Relaxed structures: SiS2

In SiS2, one S atom in 24 was replaced by P, As or Sb. All runs used one cell of 36 atoms, in which the atoms and the lattice relaxed.

Sb substituting for S in SiS2 (Ibam), 1 in 24, spin-polarized, relaxed in PBE+D3(BJ) (VASP):
36
Lattice="-2.6145 4.8548 8.3307 2.6145 -4.8548 8.3307 10.6638 0.1113 0" pbc="T T T"
Si 0.062 -0.029 1.446
Si 5.257 0.054 1.394
S 6.416 -1.094 2.774
S 4.088 1.194 2.778
S 9.478 1.168 2.838
S 1.101 -1.298 2.856
Si 10.628 0.009 4.204
Si 5.288 0.08 4.168
S 1.18 1.051 5.544
S 6.465 1.299 5.479
S 9.457 -1.083 5.629
S 4.199 -1.045 5.628
Si 5.372 0.188 6.94
Si 10.69 0.056 6.952
S 9.032 -3.666 8.331
Sb 4.219 -3.43 8.331
S 1.164 -1.241 8.331
S 6.655 -0.816 8.331
S 4.168 1.288 8.331
S 9.603 1.274 8.331
S 1.467 3.764 8.331
S 6.946 3.841 8.331
Si 10.69 0.056 9.709
Si 5.372 0.188 9.722
S 9.457 -1.083 11.032
S 4.199 -1.045 11.033
S 1.18 1.051 11.117
S 6.465 1.299 11.183
Si 10.628 0.009 12.457
Si 5.288 0.08 12.493
S 1.101 -1.298 13.805
S 9.478 1.168 13.823
S 6.416 -1.094 13.887
S 4.088 1.194 13.883
Si 0.062 -0.029 15.215
Si 5.257 0.054 15.267
